Relaxed structures: TaNbW2Co8

One point defect at a time was put into TaNbW2Co8: Co vacancy (site 1 of 4); Co vacancy (site 2 of 4); W vacancy (next to 12 Co, 1 Nb and 3 Ta). The perfect cell has 36 atoms. Its lattice was held, and the atoms relaxed.

A neutral Co vacancy (site 1 of 4) in TaNbW2Co8 (P3m1), 36-atom cell, spin-polarized, relaxed in r2SCAN:
{"group": "P31m", "cell": {"a": 8.094, "c": 7.633}, "sites": [["Co", "1a", 0, 0, 0.0007], ["Co", "2b", "1/3", "2/3", 0.0018], ["Co", "2b", "1/3", "2/3", 0.5019], ["Co", "3c", 0, 0.1667, 0.2587], ["Co", "3c", 0, 0.8345, 0.7387], ["Co", "6d", 0.1628, 0.4959, 0.2498], ["Co", "6d", 0.1637, 0.669, 0.751], ["Nb", "3c", 0, 0.6707, 0.4372], ["Ta", "3c", 0, 0.3323, 0.9381], ["W", "3c", 0, 0.3369, 0.5618], ["W", "3c", 0, 0.6669, 0.0611]]}

A neutral Co vacancy (site 1 of 4) in TaNbW2Co8 (P3m1), 36-atom cell, spin-polarized, relaxed in PBEsol:
{"group": "P31m", "cell": {"a": 8.07, "c": 7.602}, "sites": [["Co", "1a", 0, 0, 0.9986], ["Co", "2b", "1/3", "2/3", 0.0012], ["Co", "2b", "1/3", "2/3", 0.5021], ["Co", "3c", 0, 0.165, 0.2532], ["Co", "3c", 0, 0.8368, 0.7291], ["Co", "6d", 0.1648, 0.4981, 0.2521], ["Co", "6d", 0.1659, 0.6698, 0.7535], ["Nb", "3c", 0, 0.6787, 0.4327], ["Ta", "3c", 0, 0.3239, 0.94], ["W", "3c", 0, 0.3495, 0.5675], ["W", "3c", 0, 0.6561, 0.0645]]}

A neutral Co vacancy (site 2 of 4) in TaNbW2Co8 (P3m1), 36-atom cell, spin-polarized, relaxed in r2SCAN:
{"group": "P31m", "cell": {"a": 8.094, "c": 7.633}, "sites": [["Co", "1a", 0, 0, 0.5005], ["Co", "2b", "1/3", "2/3", 0.002], ["Co", "2b", "1/3", "2/3", 0.5014], ["Co", "3c", 0, 0.1655, 0.2373], ["Co", "3c", 0, 0.8338, 0.7606], ["Co", "6d", 0.1631, 0.6675, 0.7502], ["Co", "6d", 0.1633, 0.4948, 0.2504], ["Nb", "3c", 0, 0.6685, 0.4382], ["Ta", "3c", 0, 0.3317, 0.9372], ["W", "3c", 0, 0.3335, 0.5614], ["W", "3c", 0, 0.6646, 0.0615]]}

A neutral Co vacancy (site 2 of 4) in TaNbW2Co8 (P3m1), 36-atom cell, spin-polarized, relaxed in PBEsol:
{"group": "P31m", "cell": {"a": 8.07, "c": 7.602}, "sites": [["Co", "1a", 0, 0, 0.4983], ["Co", "2b", "1/3", "2/3", 0.0022], ["Co", "2b", "1/3", "2/3", 0.5012], ["Co", "3c", 0, 0.1632, 0.2261], ["Co", "3c", 0, 0.8356, 0.7558], ["Co", "6d", 0.165, 0.6668, 0.7527], ["Co", "6d", 0.1657, 0.4957, 0.2528], ["Nb", "3c", 0, 0.6771, 0.4412], ["Ta", "3c", 0, 0.3249, 0.9323], ["W", "3c", 0, 0.3448, 0.5632], ["W", "3c", 0, 0.6537, 0.0685]]}

A neutral W vacancy (next to 12 Co, 1 Nb and 3 Ta) in TaNbW2Co8 (P3m1), 36-atom cell, spin-polarized, relaxed in r2SCAN:
{"group": "P31m", "cell": {"a": 8.094, "c": 7.633}, "sites": [["Co", "3c", 0, 0.1622, 0.749], ["Co", "3c", 0, 0.3356, 0.5018], ["Co", "3c", 0, 0.336, 0.0026], ["Co", "3c", 0, 0.506, 0.2491], ["Co", "6d", 0.164, 0.8321, 0.2487], ["Co", "6d", 0.169, 0.5048, 0.7516], ["Nb", "1a", 0, 0, 0.4237], ["Nb", "2b", "1/3", "2/3", 0.4385], ["Ta", "3c", 0, 0.6822, 0.9408], ["W", "2b", "1/3", "2/3", 0.0579], ["W", "3c", 0, 0.6685, 0.5612]]}

A neutral W vacancy (next to 12 Co, 1 Nb and 3 Ta) in TaNbW2Co8 (P3m1), 36-atom cell, spin-polarized, relaxed in PBEsol:
{"group": "P31m", "cell": {"a": 8.07, "c": 7.602}, "sites": [["Co", "3c", 0, 0.1645, 0.7444], ["Co", "3c", 0, 0.3332, 0.5008], ["Co", "3c", 0, 0.3413, 0.0012], ["Co", "3c", 0, 0.5024, 0.2504], ["Co", "6d", 0.167, 0.5041, 0.7509], ["Co", "6d", 0.1675, 0.8294, 0.2508], ["Nb", "1a", 0, 0, 0.4057], ["Nb", "2b", "1/3", "2/3", 0.4305], ["Ta", "3c", 0, 0.6887, 0.9429], ["W", "2b", "1/3", "2/3", 0.058], ["W", "3c", 0, 0.6654, 0.5732]]}
